Relaxed structures: NbVB

Films of NbVB with (100) faces were cut to different thicknesses. Each has the bulk's composition, and bare surfaces. Indices refer to the conventional cell of the ordered crystal (I4/mmm). The in-plane lattice was held at the bulk's, and all atoms relaxed.

The (100) surface of NbVB (I4/mmm), 4.9 Å film, relaxed in r2SCAN:
18
Lattice="13.1178 0 0 0 3.3193 0 0 0 16.2963" pbc="T T F"
V 0 0 6.323
V 6.559 0 6.481
Nb 4.219 1.66 6.62
Nb 8.898 1.66 6.62
B 1.614 1.66 6.68
B 11.504 1.66 6.68
Nb 2.411 0 8.148
B 4.907 0 8.148
B 8.211 0 8.148
Nb 10.706 0 8.148
V 0 1.66 8.148
V 6.559 1.66 8.148
B 1.614 1.66 9.616
B 11.504 1.66 9.616
Nb 4.219 1.66 9.676
Nb 8.898 1.66 9.676
V 6.559 0 9.816
V 0 0 9.973

The (100) surface of NbVB (I4/mmm), 4.9 Å film, relaxed in PBEsol:
18
Lattice="13.0327 0 0 0 3.2974 0 0 0 16.2963" pbc="T T F"
V 0 0 6.339
V 6.516 0 6.498
Nb 4.187 1.649 6.636
Nb 8.846 1.649 6.636
B 1.611 1.649 6.686
B 11.422 1.649 6.686
Nb 2.396 0 8.148
B 4.87 0 8.148
B 8.163 0 8.148
Nb 10.636 0 8.148
V 0 1.649 8.148
V 6.516 1.649 8.148
B 1.611 1.649 9.61
B 11.422 1.649 9.61
Nb 4.187 1.649 9.66
Nb 8.846 1.649 9.66
V 6.516 0 9.799
V 0 0 9.957

The (100) surface of NbVB (I4/mmm), 4.9 Å film, relaxed in r2SCAN+D3(BJ):
18
Lattice="13.0551 0 0 0 3.3023 0 0 0 16.2963" pbc="T T F"
V 0 0 6.305
V 6.528 0 6.475
Nb 4.194 1.651 6.613
Nb 8.861 1.651 6.613
B 1.603 1.651 6.668
B 11.452 1.651 6.668
Nb 2.394 0 8.148
B 4.88 0 8.148
B 8.175 0 8.148
Nb 10.661 0 8.148
V 0 1.651 8.148
V 6.528 1.651 8.148
B 1.603 1.651 9.628
B 11.452 1.651 9.628
Nb 4.194 1.651 9.684
Nb 8.861 1.651 9.684
V 6.528 0 9.822
V 0 0 9.992

The (100) surface of NbVB (I4/mmm), 6.6 Å film, relaxed in r2SCAN:
24
Lattice="13.1178 0 0 0 3.3193 0 0 0 17.9445" pbc="T T F"
V 0 0 6.371
V 6.559 0 6.415
Nb 4.134 1.66 6.588
Nb 8.984 1.66 6.588
B 1.605 1.66 6.704
B 11.512 1.66 6.704
V 6.559 1.66 8.016
B 4.888 0 8.052
B 8.23 0 8.052
Nb 2.356 0 8.151
Nb 10.762 0 8.151
V 0 1.66 8.167
V 6.559 0 9.778
Nb 4.203 1.66 9.793
Nb 8.914 1.66 9.793
V 0 0 9.929
B 1.671 1.66 9.892
B 11.447 1.66 9.892
B 4.953 0 11.241
B 8.164 0 11.241
Nb 2.425 0 11.356
Nb 10.693 0 11.356
V 0 1.66 11.529
V 6.559 1.66 11.573

The (100) surface of NbVB (I4/mmm), 6.6 Å film, relaxed in PBEsol:
24
Lattice="13.0327 0 0 0 3.2974 0 0 0 17.9445" pbc="T T F"
V 0 0 6.38
V 6.516 0 6.429
Nb 4.1 1.649 6.608
Nb 8.933 1.649 6.608
B 1.595 1.649 6.711
B 11.438 1.649 6.711
V 6.516 1.649 8.021
B 4.854 0 8.058
B 8.179 0 8.058
Nb 2.336 0 8.156
Nb 10.697 0 8.156
V 0 1.649 8.174
V 6.516 0 9.771
Nb 4.18 1.649 9.788
Nb 8.852 1.649 9.788
V 0 0 9.923
B 1.662 1.649 9.886
B 11.371 1.649 9.886
B 4.922 0 11.234
B 8.111 0 11.234
Nb 2.417 0 11.337
Nb 10.616 0 11.337
V 0 1.649 11.515
V 6.516 1.649 11.564

The (100) surface of NbVB (I4/mmm), 6.6 Å film, relaxed in r2SCAN+D3(BJ):
24
Lattice="13.0551 0 0 0 3.3023 0 0 0 17.9445" pbc="T T F"
V 0 0 6.364
V 6.528 0 6.405
Nb 4.108 1.651 6.579
Nb 8.947 1.651 6.579
B 1.596 1.651 6.699
B 11.459 1.651 6.699
B 4.863 0 8.05
B 8.193 0 8.05
V 6.528 1.651 8.007
Nb 2.34 0 8.156
Nb 10.715 0 8.156
V 0 1.651 8.171
V 6.528 0 9.774
Nb 4.187 1.651 9.789
Nb 8.868 1.651 9.789
V 0 0 9.937
B 1.665 1.651 9.895
B 11.39 1.651 9.895
B 4.931 0 11.246
B 8.124 0 11.246
Nb 2.419 0 11.365
Nb 10.636 0 11.365
V 0 1.651 11.54
V 6.528 1.651 11.581

The (100) surface of NbVB (I4/mmm), 8.2 Å film, relaxed in r2SCAN:
30
Lattice="13.1178 0 0 0 3.3193 0 0 0 19.5927" pbc="T T F"
V 0 0 6.342
V 6.559 0 6.461
Nb 4.18 1.66 6.608
Nb 8.938 1.66 6.608
B 1.635 1.66 6.676
B 11.483 1.66 6.676
Nb 2.387 0 8.126
B 4.888 0 8.1
B 8.229 0 8.1
Nb 10.731 0 8.126
V 0 1.66 8.111
V 6.559 1.66 8.082
V 0 0 9.796
V 6.559 0 9.796
B 1.681 1.66 9.796
Nb 4.237 1.66 9.796
Nb 8.88 1.66 9.796
B 11.437 1.66 9.796
Nb 2.387 0 11.467
B 4.888 0 11.492
B 8.229 0 11.492
Nb 10.731 0 11.467
V 0 1.66 11.482
V 6.559 1.66 11.511
B 1.635 1.66 12.917
B 11.483 1.66 12.917
Nb 4.18 1.66 12.985
Nb 8.938 1.66 12.985
V 6.559 0 13.132
V 0 0 13.251

The (100) surface of NbVB (I4/mmm), 8.2 Å film, relaxed in PBEsol:
30
Lattice="13.0327 0 0 0 3.2974 0 0 0 19.5927" pbc="T T F"
V 0 0 6.36
V 6.516 0 6.481
Nb 4.143 1.649 6.637
Nb 8.89 1.649 6.637
B 1.626 1.649 6.688
B 11.406 1.649 6.688
Nb 2.371 0 8.138
B 4.856 0 8.112
B 8.177 0 8.112
Nb 10.662 0 8.138
V 0 1.649 8.121
V 6.516 1.649 8.089
V 0 0 9.796
V 6.516 0 9.796
B 1.673 1.649 9.796
Nb 4.207 1.649 9.796
Nb 8.826 1.649 9.796
B 11.36 1.649 9.796
Nb 2.371 0 11.455
B 4.856 0 11.48
B 8.177 0 11.48
Nb 10.662 0 11.455
V 0 1.649 11.471
V 6.516 1.649 11.504
B 1.626 1.649 12.905
B 11.406 1.649 12.905
Nb 4.143 1.649 12.955
Nb 8.89 1.649 12.955
V 6.516 0 13.111
V 0 0 13.232

The (100) surface of NbVB (I4/mmm), 8.2 Å film, relaxed in r2SCAN+D3(BJ):
30
Lattice="13.0551 0 0 0 3.3023 0 0 0 19.5927" pbc="T T F"
V 0 0 6.335
V 6.528 0 6.457
Nb 4.158 1.651 6.601
Nb 8.897 1.651 6.601
B 1.628 1.651 6.67
B 11.428 1.651 6.67
Nb 2.374 0 8.129
B 4.863 0 8.101
B 8.192 0 8.101
Nb 10.681 0 8.129
V 0 1.651 8.112
V 6.528 1.651 8.081
V 0 0 9.796
V 6.528 0 9.796
B 1.674 1.651 9.796
Nb 4.216 1.651 9.796
Nb 8.839 1.651 9.796
B 11.381 1.651 9.796
Nb 2.374 0 11.464
B 4.863 0 11.491
B 8.192 0 11.491
Nb 10.681 0 11.464
V 0 1.651 11.481
V 6.528 1.651 11.511
B 1.628 1.651 12.923
B 11.428 1.651 12.923
Nb 4.158 1.651 12.992
Nb 8.897 1.651 12.992
V 6.528 0 13.136
V 0 0 13.258

The (100) surface of NbVB (I4/mmm), 9.9 Å film, relaxed in r2SCAN:
36
Lattice="13.1178 0 0 0 3.3193 0 0 0 21.2408" pbc="T T F"
V 0 0 6.346
V 6.559 0 6.438
Nb 4.168 1.66 6.581
Nb 8.95 1.66 6.581
B 1.633 1.66 6.67
B 11.484 1.66 6.67
Nb 2.371 0 8.132
B 4.877 0 8.082
B 8.241 0 8.082
Nb 10.747 0 8.132
V 0 1.66 8.108
V 6.559 1.66 8.05
V 0 0 9.81
V 6.559 0 9.766
B 1.679 1.66 9.814
Nb 4.214 1.66 9.788
Nb 8.904 1.66 9.788
B 11.439 1.66 9.814
B 4.88 0 11.427
B 8.238 0 11.427
V 6.559 1.66 11.431
Nb 2.345 0 11.453
Nb 10.772 0 11.453
V 0 1.66 11.475
V 6.559 0 13.133
Nb 4.188 1.66 13.109
Nb 8.93 1.66 13.109
V 0 0 13.191
B 1.682 1.66 13.159
B 11.436 1.66 13.159
B 4.926 0 14.571
B 8.192 0 14.571
Nb 2.391 0 14.66
Nb 10.726 0 14.66
V 0 1.66 14.803
V 6.559 1.66 14.895

The (100) surface of NbVB (I4/mmm), 9.9 Å film, relaxed in PBEsol:
36
Lattice="13.0327 0 0 0 3.2974 0 0 0 21.2408" pbc="T T F"
V 0 0 6.367
V 6.516 0 6.466
Nb 4.138 1.649 6.615
Nb 8.894 1.649 6.615
B 1.622 1.649 6.69
B 11.41 1.649 6.69
Nb 2.356 0 8.145
B 4.846 0 8.101
B 8.187 0 8.101
Nb 10.676 0 8.145
V 0 1.649 8.125
V 6.516 1.649 8.069
V 0 0 9.813
V 6.516 0 9.773
B 1.672 1.649 9.817
Nb 4.183 1.649 9.794
Nb 8.849 1.649 9.794
B 11.361 1.649 9.817
Nb 2.333 0 11.447
B 4.845 0 11.424
B 8.188 0 11.424
Nb 10.7 0 11.447
V 6.516 1.649 11.428
V 0 1.649 11.467
V 6.516 0 13.116
B 1.67 1.649 13.14
Nb 4.16 1.649 13.096
Nb 8.873 1.649 13.096
B 11.362 1.649 13.14
V 0 0 13.171
Nb 2.378 0 14.626
B 4.894 0 14.551
B 8.139 0 14.551
Nb 10.655 0 14.626
V 0 1.649 14.775
V 6.516 1.649 14.874

The (100) surface of NbVB (I4/mmm), 9.9 Å film, relaxed in r2SCAN+D3(BJ):
36
Lattice="13.0551 0 0 0 3.3023 0 0 0 21.2408" pbc="T T F"
V 0 0 6.344
V 6.528 0 6.438
Nb 4.145 1.651 6.58
Nb 8.91 1.651 6.58
B 1.626 1.651 6.668
B 11.43 1.651 6.668
Nb 2.358 0 8.137
B 4.853 0 8.086
B 8.203 0 8.086
Nb 10.697 0 8.137
V 0 1.651 8.114
V 6.528 1.651 8.053
V 0 0 9.814
V 6.528 0 9.767
B 1.673 1.651 9.815
Nb 4.192 1.651 9.788
Nb 8.863 1.651 9.788
B 11.382 1.651 9.815
B 4.855 0 11.426
B 8.2 0 11.426
V 6.528 1.651 11.427
Nb 2.336 0 11.453
Nb 10.72 0 11.453
V 0 1.651 11.474
V 6.528 0 13.127
Nb 4.17 1.651 13.104
Nb 8.885 1.651 13.104
V 0 0 13.188
B 1.675 1.651 13.155
B 11.38 1.651 13.155
B 4.902 0 14.573
B 8.153 0 14.573
Nb 2.383 0 14.661
Nb 10.672 0 14.661
V 0 1.651 14.803
V 6.528 1.651 14.897
